Relaxed structures: HfZrTaTe6

In HfZrTaTe6, a fraction x of the Te atoms was replaced by Se. Every composition used one cell of 9 atoms with 6 of these sites, and the atoms and the lattice relaxed.

HfZrTaTe6 (Cm), relaxed in r2SCAN+rVV10:
{"group": "Cm", "cell": {"a": 15.169, "b": 3.869, "c": 9.553, "beta": 109.01}, "sites": [["Hf", "2a", 0.1674, 0.5, 0.3345], ["Ta", "2a", 0.3346, 0, 0.669], ["Te", "2a", 0.0239, 0, 0.3117], ["Te", "2a", 0.1446, 0.5, 0.0239], ["Te", "2a", 0.1953, 0.5, 0.6462], ["Te", "2a", 0.3113, 0, 0.3631], ["Te", "2a", 0.3526, 0, 0.9704], ["Te", "2a", 0.4722, 0.5, 0.6844], ["Zr", "2a", 0.4981, 0.5, 0.9968]]}

HfZrTaTe4Se2 (Cm), relaxed in rVV10:
{"group": "Cm", "cell": {"a": 14.764, "b": 3.845, "c": 9.628, "beta": 109.72}, "sites": [["Hf", "2a", 0.1684, 0.5, 0.3394], ["Se", "2a", 0.3015, 0, 0.3793], ["Se", "2a", 0.3624, 0, 0.9545], ["Ta", "2a", 0.3348, 0, 0.6697], ["Te", "2a", 0.012, 0, 0.3025], ["Te", "2a", 0.1561, 0.5, 0.0321], ["Te", "2a", 0.1887, 0.5, 0.6509], ["Te", "2a", 0.4787, 0.5, 0.6799], ["Zr", "2a", 0.4974, 0.5, 0.9916]]}

HfZrTaTe4Se2 (Cm), relaxed in r2SCAN+rVV10:
{"group": "Cm", "cell": {"a": 14.687, "b": 3.806, "c": 9.586, "beta": 110.19}, "sites": [["Hf", "2a", 0.1679, 0.5, 0.34], ["Se", "2a", 0.3001, 0, 0.3815], ["Se", "2a", 0.3636, 0, 0.9513], ["Ta", "2a", 0.3345, 0, 0.6688], ["Te", "2a", 0.013, 0, 0.301], ["Te", "2a", 0.1556, 0.5, 0.0347], ["Te", "2a", 0.1897, 0.5, 0.6494], ["Te", "2a", 0.4774, 0.5, 0.6813], ["Zr", "2a", 0.4982, 0.5, 0.992]]}

HfZrTaTe4Se2 (Cm), relaxed in HSE06+D3(BJ):
{"group": "Cm", "cell": {"a": 14.085, "b": 3.714, "c": 9.195, "beta": 108.78}, "sites": [["Hf", "2a", 0.3313, 0, 0.6608], ["Se", "2a", 0.1417, 0.5, 0.041], ["Se", "2a", 0.1937, 0.5, 0.6256], ["Ta", "2a", 0.1657, 0.5, 0.3313], ["Te", "2a", 0.018, 0, 0.323], ["Te", "2a", 0.3149, 0, 0.3451], ["Te", "2a", 0.341, 0, 0.9735], ["Te", "2a", 0.4912, 0.5, 0.6924], ["Zr", "2a", 0.0026, 0, 0.0074]]}

HfZrTaTe2Se4 (Cm), relaxed in rVV10:
{"group": "Cm", "cell": {"a": 14.538, "b": 3.765, "c": 9.367, "beta": 108.84}, "sites": [["Hf", "2a", 0.1654, 0.5, 0.3324], ["Se", "2a", 0.0312, 0, 0.3065], ["Se", "2a", 0.1369, 0.5, 0.0303], ["Se", "2a", 0.1992, 0.5, 0.6336], ["Se", "2a", 0.4688, 0.5, 0.6971], ["Ta", "2a", 0.3349, 0, 0.6683], ["Te", "2a", 0.3234, 0, 0.3596], ["Te", "2a", 0.3405, 0, 0.9732], ["Zr", "2a", 0.4996, 0.5, 0.999]]}

HfZrTaTe2Se4 (Cm), relaxed in r2SCAN+rVV10:
{"group": "Cm", "cell": {"a": 14.511, "b": 3.731, "c": 9.311, "beta": 109.38}, "sites": [["Hf", "2a", 0.166, 0.5, 0.3318], ["Se", "2a", 0.0335, 0, 0.3059], ["Se", "2a", 0.1354, 0.5, 0.0317], ["Se", "2a", 0.2013, 0.5, 0.6318], ["Se", "2a", 0.4663, 0.5, 0.6987], ["Ta", "2a", 0.3345, 0, 0.6678], ["Te", "2a", 0.3221, 0, 0.3608], ["Te", "2a", 0.3417, 0, 0.9714], ["Zr", "2a", 0.4993, 0.5, 0.0001]]}

HfZrTaTe2Se4 (Cm), relaxed in HSE06+D3(BJ):
{"group": "Cm", "cell": {"a": 13.928, "b": 3.65, "c": 8.964, "beta": 107.85}, "sites": [["Hf", "2a", 0.3344, 0, 0.6667], ["Se", "2a", 0.0286, 0, 0.3082], ["Se", "2a", 0.3039, 0, 0.3604], ["Se", "2a", 0.3596, 0, 0.9743], ["Se", "2a", 0.4726, 0.5, 0.6898], ["Ta", "2a", 0.1656, 0.5, 0.3322], ["Te", "2a", 0.1611, 0.5, 0.0227], ["Te", "2a", 0.1742, 0.5, 0.6445], ["Zr", "2a", 0.0001, 0, 0.0013]]}

HfZrTaTeSe5 (Cm), relaxed in rVV10:
{"group": "Cm", "cell": {"a": 14.377, "b": 3.74, "c": 9.071, "beta": 107.43}, "sites": [["Hf", "2a", 0.3376, 0, 0.6663], ["Se", "2a", 0.0306, 0, 0.3103], ["Se", "2a", 0.1462, 0.5, 0.0304], ["Se", "2a", 0.3009, 0, 0.3541], ["Se", "2a", 0.363, 0, 0.9746], ["Se", "2a", 0.4727, 0.5, 0.6873], ["Ta", "2a", 0.1653, 0.5, 0.3277], ["Te", "2a", 0.1796, 0.5, 0.6466], ["Zr", "2a", 0.0042, 0, 0.0028]]}

HfZrTaTeSe5 (Cm), relaxed in r2SCAN+rVV10:
{"group": "Cm", "cell": {"a": 14.347, "b": 3.698, "c": 9.023, "beta": 108.02}, "sites": [["Hf", "2a", 0.3372, 0, 0.6662], ["Se", "2a", 0.0325, 0, 0.3086], ["Se", "2a", 0.1453, 0.5, 0.0329], ["Se", "2a", 0.2989, 0, 0.3559], ["Se", "2a", 0.3647, 0, 0.9728], ["Se", "2a", 0.471, 0.5, 0.6882], ["Ta", "2a", 0.1653, 0.5, 0.3285], ["Te", "2a", 0.1807, 0.5, 0.6452], ["Zr", "2a", 0.0044, 0, 0.0018]]}

HfZrTaTeSe5 (Cm), relaxed in HSE06+D3(BJ):
{"group": "Cm", "cell": {"a": 13.793, "b": 3.624, "c": 8.734, "beta": 106.71}, "sites": [["Hf", "2a", 0.3371, 0, 0.665], ["Se", "2a", 0.028, 0, 0.3136], ["Se", "2a", 0.1488, 0.5, 0.0279], ["Se", "2a", 0.3041, 0, 0.3497], ["Se", "2a", 0.3595, 0, 0.9777], ["Se", "2a", 0.4763, 0.5, 0.6848], ["Ta", "2a", 0.1659, 0.5, 0.329], ["Te", "2a", 0.1767, 0.5, 0.6497], ["Zr", "2a", 0.0036, 0, 0.0025]]}

HfZrTaSe6 (Cm), relaxed in r2SCAN+rVV10:
{"group": "Cm", "cell": {"a": 13.99, "b": 3.661, "c": 8.895, "beta": 107.28}, "sites": [["Hf", "2a", 0.3328, 0, 0.6648], ["Se", "2a", 0.0301, 0, 0.3154], ["Se", "2a", 0.1461, 0.5, 0.0336], ["Se", "2a", 0.1901, 0.5, 0.6344], ["Se", "2a", 0.3029, 0, 0.354], ["Se", "2a", 0.3573, 0, 0.9733], ["Se", "2a", 0.4737, 0.5, 0.6897], ["Ta", "2a", 0.1658, 0.5, 0.3321], ["Zr", "2a", 0.0011, 0, 0.0027]]}
